Relaxed structures: ScAuSn

In ScAuSn, a fraction x of the Sn atoms was replaced by Ge. Every composition used one cell of 12 atoms with 4 of these sites, and the atoms and the lattice relaxed.

ScAuSn (F-43m), relaxed in LDA (VASP):
{"group": "F-43m", "cell": {"a": 6.37}, "sites": [["Au", "4d", 0.25, 0.25, 0.75], ["Sc", "4a", 0, 0, 0], ["Sn", "4b", 0, 0, 0.5]]}

Sc4Au4Sn3Ge (P-43m), relaxed in PBEsol (our DFT code):
{"group": "P-43m", "cell": {"a": 6.367}, "sites": [["Au", "4e", 0.2554, 0.2554, 0.7446], ["Ge", "1b", 0.5, 0.5, 0.5], ["Sc", "1a", 0, 0, 0], ["Sc", "3c", 0, 0.5, 0.5], ["Sn", "3d", 0, 0, 0.5]]}

Sc2Au2SnGe (P-4m2), relaxed in PBEsol (our DFT code):
{"group": "P-4m2", "cell": {"a": 4.461, "c": 6.317}, "sites": [["Au", "2g", 0, 0.5, 0.7402], ["Ge", "1d", 0, 0, 0.5], ["Sc", "1a", 0, 0, 0], ["Sc", "1c", 0.5, 0.5, 0.5], ["Sn", "1b", 0.5, 0.5, 0]]}

Sc2Au2SnGe (P-4m2), relaxed in LDA (VASP):
{"group": "P-4m2", "cell": {"a": 4.428, "c": 6.27}, "sites": [["Au", "2g", 0, 0.5, 0.7403], ["Ge", "1d", 0, 0, 0.5], ["Sc", "1a", 0, 0, 0], ["Sc", "1c", 0.5, 0.5, 0.5], ["Sn", "1b", 0.5, 0.5, 0]]}

Sc4Au4SnGe3 (P-43m), relaxed in PBEsol (our DFT code):
{"group": "P-43m", "cell": {"a": 6.255}, "sites": [["Au", "4e", 0.2546, 0.2546, 0.2546], ["Ge", "3c", 0, 0.5, 0.5], ["Sc", "1b", 0.5, 0.5, 0.5], ["Sc", "3d", 0, 0, 0.5], ["Sn", "1a", 0, 0, 0]]}

ScAuGe (F-43m), relaxed in r2SCAN (our DFT code):
{"group": "F-43m", "cell": {"a": 6.235}, "sites": [["Au", "4d", 0.25, 0.25, 0.75], ["Ge", "4b", 0, 0, 0.5], ["Sc", "4a", 0, 0, 0]]}

ScAuGe (F-43m), relaxed in LDA (VASP):
{"group": "F-43m", "cell": {"a": 6.151}, "sites": [["Au", "4d", 0.25, 0.25, 0.75], ["Ge", "4b", 0, 0, 0.5], ["Sc", "4a", 0, 0, 0]]}
